Crystal record: CoRuCuAl3 (I4/mmm)

This crystal was modelled from Rh2CuAl3 (P4/mmm) by replacing Rh by Ru, then replacing 50% of the Ru by Co in an ordered pattern.

Structure relaxed by r2SCAN in the program VASP. Relaxed separately: PBEsol (VASP) and the machine-learned potential PET-OMat-S.

Computing times, on virtual CPUs of a shared Intel Xeon server
Method | k-points | One run
r2SCAN (VASP) | 7×7×7 | not given
r2SCAN (GPAW) | 7×7×7 | 12 min on 8 CPUs
PBEsol (VASP) | 7×7×7 | not given
mBEEF (VASP) | 7×7×7 | not given
SCAN (VASP) | 7×7×7 | not given
PET-OMat-S | n/a | under 1 s on 1 CPU
One run is the wall time to compute the 12-atom cell from scratch, at fixed geometry with those k-points, plus any analysis of its bands, orbitals and charges, which differs between methods.

The properties listed below are for a state with no moment on Co. The density of states is a broadened average over interpolated bands, and can be 20% or more from the value at the Fermi level itself. A review of the runs doubts the density of states, as the average over energy may be far from the value at the Fermi level itself, and can even change the other way.

{"space_group": "I4/mmm (No. 139)", "abc_angstrom": [4.145, 4.145, 17.465], "angles": [90, 90, 90], "sites": [["Al", "4d", 0, 0.5, 0.25], ["Al", "8g", 0, 0.5, 0.087], ["Cu", "2a", 0, 0, 0], ["Cu", "2b", 0, 0, 0.5], ["Co", "4e", 0, 0, 0.1669], ["Ru", "4e", 0, 0, 0.3345]]}

Property | Method and value
Formation energy (eV/atom) | r2SCAN gives −0.546, PBEsol gives −0.525, PET-OMat-S gives −0.517
Volume per atom (Å³) | r2SCAN gives 12.51, PBEsol gives 12.48, PET-OMat-S gives 12.83
Bulk modulus (GPa) | PET-OMat-S gives 160
Density of states within 0.4 eV of E_F (states/eV per atom) | r2SCAN gives 0.30, PBEsol gives 0.36

It has no band gap in r2SCAN, and the states at the Fermi level are mainly Co d and Ru d.

At 0 K, PET-OMat-S finds no imaginary vibration in a supercell of 48 atoms.